Monoclinic YSc4AlIn2N8 from first principles

YSc4AlIn2N8 was modelled from YSc4In3N8 (Pm; itself made from ScN by substitution) by replacing 33.3% of the In by Al in an ordered pattern.

VASP relaxed the cell in PBEsol, with PBE PAW potentials (N, Al, Sc_sv, Y_sv, In_d), a 520 eV cutoff, Gaussian smearing of 0.02 eV. That geometry also served for the hybrid HSE06 (VASP). A copy was also relaxed with the machine-learned potential SevenNet-l3i5.

Computing times, on virtual CPUs of a shared server
Method | k-points | One run
PBEsol (VASP) | 5×8×2 | 4.1 min on 4 CPUs
r2SCAN+rVV10 (VASP) | 5×8×2 | 7.3 min on 12 CPUs
HSE06 (VASP) | 3×4×1 | 15 min on 8 CPUs
SevenNet-l3i5 | n/a | 1 s on 1 CPU
One run is the wall time to compute the 16-atom cell from scratch, at fixed geometry with those k-points, plus any analysis of its bands, orbitals and charges, which differs between methods.

The crystal is monoclinic (Pm). Its primitive cell in extended XYZ format, in Å:
16
Lattice="5.561 0 0.0066 0 3.2005 0 -1.7273 0 10.435" pbc="T T T"
N 1.857 0 1.392
N -0.013 0 3.841
N 3.869 0 6.471
N 1.959 0 9.157
N 4.643 1.6 1.414
N 2.95 1.6 3.769
N 0.899 1.6 6.54
N -0.853 1.6 9.179
Sc 5.5 0 0.029
Sc 0.064 0 7.863
Sc 0.958 1.6 2.545
Sc -0.837 1.6 5.179
Y 1.943 0 5.151
Al 3.821 0 2.673
In 2.766 1.6 0.083
In 2.872 1.6 7.812

At 0 K, SevenNet-l3i5 finds no imaginary vibration in a supercell of 32 atoms. Its PBEsol energy of mixing from YSc4In3N8 and YSc4Al3N8 in the Pm structure is +10 meV/atom.

Property | Method and value
Band gap (eV) | PBEsol gives 0.83, HSE06 gives 1.99
Formation energy (eV/atom) | PBEsol gives −1.324, SevenNet-l3i5 gives −1.196
Volume per atom (Å³) | PBEsol gives 11.61, SevenNet-l3i5 gives 12.02
Bulk modulus (GPa) | SevenNet-l3i5 gives 165
Harmonic-mean electron mass (m_e) | PBEsol gives 0.329
Harmonic-mean hole mass (m_e) | PBEsol gives 0.45

In PBEsol the gap is direct; the valence edge is mainly N p; the conduction edge is mainly Sc d and Y d.